Relaxed structures: Nb2TaAu2

In Nb2TaAu2, a fraction x of the Nb atoms was replaced by Zr. Every composition used one cell of 10 atoms with 4 of these sites, and the atoms and the lattice relaxed.

Nb2TaAu2 (Fmmm), relaxed in r2SCAN:
{"group": "Fmmm", "cell": {"a": 4.804, "b": 4.805, "c": 15.3}, "sites": [["Au", "8i", 0, 0, 0.1995], ["Nb", "8i", 0, 0, 0.3992], ["Ta", "4a", 0, 0, 0]]}

Nb2TaAu2 (Fmmm), relaxed in PBEsol:
{"group": "Fmmm", "cell": {"a": 4.772, "b": 4.773, "c": 15.155}, "sites": [["Au", "8i", 0, 0, 0.1998], ["Nb", "8i", 0, 0, 0.3992], ["Ta", "4a", 0, 0, 0]]}

Nb2TaAu2 (started in Fmmm), relaxed in HSE06:
{"group": "I4/mmm", "cell": {"a": 3.385, "c": 15.31}, "sites": [["Au", "4e", 0, 0, 0.1996], ["Nb", "4e", 0, 0, 0.3994], ["Ta", "2a", 0, 0, 0]]}

Nb2TaAu2 (started in Fmmm), relaxed in HSE12:
{"group": "I4/mmm", "cell": {"a": 3.38, "c": 15.321}, "sites": [["Au", "4e", 0, 0, 0.1997], ["Nb", "4e", 0, 0, 0.3993], ["Ta", "2a", 0, 0, 0]]}

ZrNb3Ta2Au4 (Amm2), relaxed in PBEsol:
{"group": "Amm2", "cell": {"a": 4.802, "b": 4.804, "c": 15.291}, "sites": [["Au", "2a", 0, 0, 0.201], ["Au", "2a", 0, 0, 0.7996], ["Au", "2b", 0.5, 0, 0.3021], ["Au", "2b", 0.5, 0, 0.7009], ["Nb", "2a", 0, 0, 0.3992], ["Nb", "2a", 0, 0, 0.5994], ["Nb", "2b", 0.5, 0, 0.8981], ["Ta", "2a", 0, 0, 0.9969], ["Ta", "2b", 0.5, 0, 0.4977], ["Zr", "2b", 0.5, 0, 0.1051]]}

ZrNb3Ta2Au4 (Amm2), relaxed in HSE06:
{"group": "Amm2", "cell": {"a": 4.822, "b": 4.822, "c": 15.458}, "sites": [["Au", "2a", 0, 0, 0.2009], ["Au", "2a", 0, 0, 0.7997], ["Au", "2b", 0.5, 0, 0.3021], ["Au", "2b", 0.5, 0, 0.7009], ["Nb", "2a", 0, 0, 0.3996], ["Nb", "2a", 0, 0, 0.599], ["Nb", "2b", 0.5, 0, 0.8983], ["Ta", "2a", 0, 0, 0.9967], ["Ta", "2b", 0.5, 0, 0.4974], ["Zr", "2b", 0.5, 0, 0.1055]]}

ZrNb3Ta2Au4 (Amm2), relaxed in HSE12:
{"group": "Amm2", "cell": {"a": 4.814, "b": 4.814, "c": 15.486}, "sites": [["Au", "2a", 0, 0, 0.201], ["Au", "2a", 0, 0, 0.7997], ["Au", "2b", 0.5, 0, 0.302], ["Au", "2b", 0.5, 0, 0.701], ["Nb", "2a", 0, 0, 0.3993], ["Nb", "2a", 0, 0, 0.5992], ["Nb", "2b", 0.5, 0, 0.898], ["Ta", "2a", 0, 0, 0.9967], ["Ta", "2b", 0.5, 0, 0.4973], ["Zr", "2b", 0.5, 0, 0.1059]]}

ZrNbTaAu2 (Cmcm), relaxed in PBEsol:
{"group": "Cmcm", "cell": {"a": 4.824, "b": 15.478, "c": 4.829}, "sites": [["Au", "4c", 0, 0.0486, 0.75], ["Au", "4c", 0, 0.4488, 0.75], ["Nb", "4c", 0, 0.149, 0.25], ["Ta", "4c", 0, 0.2494, 0.75], ["Zr", "4c", 0, 0.3553, 0.25]]}

ZrNbTaAu2 (Cmcm), relaxed in HSE06:
{"group": "Cmcm", "cell": {"a": 4.847, "b": 15.665, "c": 4.85}, "sites": [["Au", "4c", 0, 0.0486, 0.75], ["Au", "4c", 0, 0.4488, 0.75], ["Nb", "4c", 0, 0.1491, 0.25], ["Ta", "4c", 0, 0.2495, 0.75], ["Zr", "4c", 0, 0.3557, 0.25]]}

ZrNbTaAu2 (Cmcm), relaxed in HSE12:
{"group": "Cmcm", "cell": {"a": 4.842, "b": 15.681, "c": 4.845}, "sites": [["Au", "4c", 0, 0.0485, 0.75], ["Au", "4c", 0, 0.4489, 0.75], ["Nb", "4c", 0, 0.1489, 0.25], ["Ta", "4c", 0, 0.2494, 0.75], ["Zr", "4c", 0, 0.3559, 0.25]]}

Zr3NbTa2Au4 (Amm2), relaxed in PBEsol:
{"group": "Amm2", "cell": {"a": 4.86, "b": 4.861, "c": 15.624}, "sites": [["Au", "2a", 0, 0, 0.1991], ["Au", "2a", 0, 0, 0.8003], ["Au", "2b", 0.5, 0, 0.2973], ["Au", "2b", 0.5, 0, 0.6995], ["Nb", "2b", 0.5, 0, 0.1009], ["Ta", "2a", 0, 0, 0.0037], ["Ta", "2b", 0.5, 0, 0.5031], ["Zr", "2a", 0, 0, 0.394], ["Zr", "2a", 0, 0, 0.6065], ["Zr", "2b", 0.5, 0, 0.8956]]}

Zr3NbTa2Au4 (Amm2), relaxed in HSE06:
{"group": "Amm2", "cell": {"a": 4.888, "b": 4.889, "c": 15.82}, "sites": [["Au", "2a", 0, 0, 0.1989], ["Au", "2a", 0, 0, 0.8003], ["Au", "2b", 0.5, 0, 0.2974], ["Au", "2b", 0.5, 0, 0.6993], ["Nb", "2b", 0.5, 0, 0.1001], ["Ta", "2a", 0, 0, 0.0038], ["Ta", "2b", 0.5, 0, 0.5035], ["Zr", "2a", 0, 0, 0.3935], ["Zr", "2a", 0, 0, 0.6074], ["Zr", "2b", 0.5, 0, 0.8959]]}

Zr3NbTa2Au4 (Amm2), relaxed in HSE12:
{"group": "Amm2", "cell": {"a": 4.882, "b": 4.883, "c": 15.843}, "sites": [["Au", "2a", 0, 0, 0.199], ["Au", "2a", 0, 0, 0.8001], ["Au", "2b", 0.5, 0, 0.2973], ["Au", "2b", 0.5, 0, 0.6994], ["Nb", "2b", 0.5, 0, 0.1003], ["Ta", "2a", 0, 0, 0.0037], ["Ta", "2b", 0.5, 0, 0.5034], ["Zr", "2a", 0, 0, 0.3933], ["Zr", "2a", 0, 0, 0.6076], ["Zr", "2b", 0.5, 0, 0.8959]]}

Zr2TaAu2 (I4/mmm), relaxed in r2SCAN:
{"group": "I4/mmm", "cell": {"a": 3.488, "c": 15.992}, "sites": [["Au", "4e", 0, 0, 0.2], ["Ta", "2a", 0, 0, 0], ["Zr", "4e", 0, 0, 0.3936]]}

Zr2TaAu2 (I4/mmm), relaxed in PBEsol:
{"group": "I4/mmm", "cell": {"a": 3.455, "c": 15.82}, "sites": [["Au", "4e", 0, 0, 0.2005], ["Ta", "2a", 0, 0, 0], ["Zr", "4e", 0, 0, 0.3939]]}

Zr2TaAu2 (I4/mmm), relaxed in HSE06:
{"group": "I4/mmm", "cell": {"a": 3.472, "c": 16.093}, "sites": [["Au", "4e", 0, 0, 0.2004], ["Ta", "2a", 0, 0, 0], ["Zr", "4e", 0, 0, 0.3934]]}

Zr2TaAu2 (I4/mmm), relaxed in HSE12:
{"group": "I4/mmm", "cell": {"a": 3.468, "c": 16.123}, "sites": [["Au", "4e", 0, 0, 0.2004], ["Ta", "2a", 0, 0, 0], ["Zr", "4e", 0, 0, 0.3932]]}
